Monoclinic Ca4Hf3TiO11 from first principles

This crystal was built from Sr4Ti4O11 (Pm) by replacing 75% of the Ti by Hf in an ordered pattern, then replacing Sr by Ca.

Method
r2SCAN: meta-GGA DFT, gave the structure
PBEsol: plane-wave DFT, relaxed for itself
MACE-MPA-0: machine-learned potential, relaxed for itself

Computing times, on virtual CPUs of a shared AMD EPYC server
Method | k-points | One run
r2SCAN | 6×4×6 | 4.4 min on 1 CPU
PBEsol | 6×4×6 | 2.7 min on 1 CPU
r2SCAN+rVV10 | 6×4×6 | 1.7 min on 6 CPUs
HSE06 | 6×4×6 | 2.5 min on 8 CPUs
MACE-MPA-0 | n/a | under 1 s on 1 CPU
PBEsol+DMFT (w2dynamics) | 6×6×4 | not given
One run is the wall time to compute the 19-atom cell from scratch, at fixed geometry with those k-points, plus any analysis of its bands, orbitals and charges, which differs between methods. DMFT's k-points and times are for primitive cells, which can have fewer atoms, and one run covers its bands and all the iterations of its loop.

A machine-learned potential finds that this structure, once disturbed, distorts and gains at least 15 meV per atom. The density of states is a broadened average over interpolated bands, and can be 20% or more from the value at the Fermi level itself.

Structure
Monoclinic, Pm (No. 6), with a = 5.586 Å, b = 5.643 Å, c = 7.991 Å, β = 90.9°
O 1a (0.606, 0, 0.001), 1b (0.884, 1/2, 0.999), 1a (0.396, 0, 0.500), 2c (0.250, 0.251, 0.184), 2c (0.242, 0.257, 0.801), 2c (0.755, 0.251, 0.318), 2c (0.759, 0.254, 0.699)
Hf 1a (0.501, 0, 0.251), 1a (0.505, 0, 0.749), 1b (0.995, 1/2, 0.240)
Ti 1b (0.004, 1/2, 0.755)
Ca 1a (0.020, 0, 0.989), 1b (0.473, 1/2, 0.992), 1a (0.983, 0, 0.512), 1b (0.544, 1/2, 0.508)

Properties
Property | Method and value
Formation energy (eV/atom) | r2SCAN gives −3.405, PBEsol gives −3.199, MACE-MPA-0 gives −3.312
Volume per atom (Å³) | r2SCAN gives 13.25, PBEsol gives 13.10, MACE-MPA-0 gives 13.65
Density of states within 0.4 eV of E_F (states/eV per atom) | r2SCAN gives 0.15, PBEsol gives 0.23
Highest phonon at Γ (cm⁻¹) | PBEsol gives 804, MACE-MPA-0 gives 746

It has no band gap in r2SCAN. Dynamical mean-field theory (PBEsol+DMFT in w2dynamics; U = 4.6 eV and J = 0.57 eV on Ti d; a static U of 8 eV on O p) describes the paramagnet at 600 K. Such results depend on U and J, and some true Mott insulators stay metals. The paramagnet is a bad metal, in which d electrons of Ti scatter too strongly to form quasiparticles, so it has no mass enhancement. It has unscreened d moments of up to 1.0 μB.

Stability
At 0 K, PBEsol finds it unstable, with imaginary vibration at the zone centre (down to 109i cm⁻¹).